Orthorhombic CsKCrO3 from first principles

The starting structure is that of Cs2CoO3 (Cmce), with Co replaced by Cr, and the Cs on one of its sites replaced by K.

VASP relaxed the atoms and the lattice in PBE+U, with PBE PAW potentials (O, K_sv, Cr_pv, Cs_sv), a 520 eV cutoff, Gaussian smearing of 0.05 eV, U = 3.7 eV on Cr d and 4×4×2 k-points along the computed cell's own vectors. r2SCAN was run once at that geometry, with no U, from the same starting spins. Its potential for Cr has the 3p shell in the core. The spins are collinear and spin–orbit coupling is left out, so no moment has an orbital part. An atom's moment is the part within a sphere round it, so the atoms' moments needn't add up to the cell's. In a test, such moments on V to Ni lay typically 0.2 to 0.4 μB from measured ordered moments. In a test, a search of spin orders like the one below ended with antiparallel spins for three in four known antiferromagnets, and with parallel ones for seven in eight ferromagnets.

Computing times, on virtual CPUs of a shared server
Method | k-points | Work | Runs | Total CPU time
PBE+U (VASP) | 4×4×2 | 1 cell of 24 atoms, relaxed | 8 | 7.4 h
r2SCAN (VASP) | 4×4×2 | 1 cell of 24 atoms, fixed geometry | 1 | 1.9 h
A total includes any relaxation, mostly from another method's geometry, and further runs for band edges, spin states, other properties or references, whose cells and meshes can differ.

A machine-learned potential finds that the relaxed structure, once disturbed, distorts and gains about 15 meV per atom or more. The PBE+U formation energy is against the pure elements, each relaxed by the same method but with no U on Cr. It includes the fitted corrections of Wang et al. (2021) that the Materials Project uses: −0.687 eV for each O and −1.999 eV for each Cr. In a test on known compounds, such values lay typically 0.05 eV per atom from measured enthalpies, and over 0.18 in one case of ten. It doesn't show whether the crystal is stable against other compounds.

Net spin moment of the 24-atom cell: PBE+U gives 0.00 μB, r2SCAN gives 0.00 μB
Formation energy: PBE+U gives −1.952 eV/atom
Volume: PBE+U gives 21.75 Å³ per atom

In PBE+U the state given has antiparallel spins that cancel, and a gap at the computed k-points. Its spins started with sizes of 4 μB on Cr. The crystal was first relaxed from a start with parallel spins, and two other patterns of signs were then tried at that geometry. The lower lay 22 meV per atom of Cr below the first state, so it was relaxed in its turn and is the one given. The first had parallel spins, with a net moment of 8.00 μB for this cell. An order that wasn't tried may lie lower. The relaxation kept the symmetry of the atoms and their starting spins. Any distortions of under 0.02 Å were then averaged out.

The crystal is orthorhombic (Cmce). Its 24-atom cell in fractional coordinates:
a, b, c = 6.646, 6.646, 14.806 Å; α, β, γ = 90°, 90°, 127.04°
O 0.1768 0.8232 0.0857
O 0.8232 0.1768 0.9143
O 0.3232 0.6768 0.5857
O 0.6768 0.3232 0.4143
O 0.4103 0.5897 0.1495
O 0.5897 0.4103 0.8505
O 0.0897 0.9103 0.6495
O 0.9103 0.0897 0.3505
O 0.9861 0.5139 0.25
O 0.5139 0.9861 0.75
O 0.0139 0.4861 0.75
O 0.4861 0.0139 0.25
K 0.4656 0.5344 0.3352
K 0.5344 0.4656 0.6648
K 0.0344 0.9656 0.8352
K 0.9656 0.0344 0.1648
Cr 0.2668 0.7332 0.1788
Cr 0.7332 0.2668 0.8212
Cr 0.2332 0.7668 0.6788
Cr 0.7668 0.2332 0.3212
Cs 0.643 0.357 0.0661
Cs 0.357 0.643 0.9339
Cs 0.857 0.143 0.5661
Cs 0.143 0.857 0.4339

Spin moments in μB, in the same order of atoms:
PBE+U: −0.03 0.03 −0.03 0.03 −0.02 0.02 −0.02 0.02 0.00 0.00 0.00 0.00 0.00 0.00 0.00 0.00 1.91 −1.91 1.91 −1.91 0.00 0.00 0.00 0.00
r2SCAN: 0.00 0.00 0.00 0.00 0.02 −0.02 0.02 −0.02 0.00 0.00 0.00 0.00 0.00 0.00 0.00 0.00 1.75 −1.75 1.75 −1.75 0.00 0.00 0.00 0.00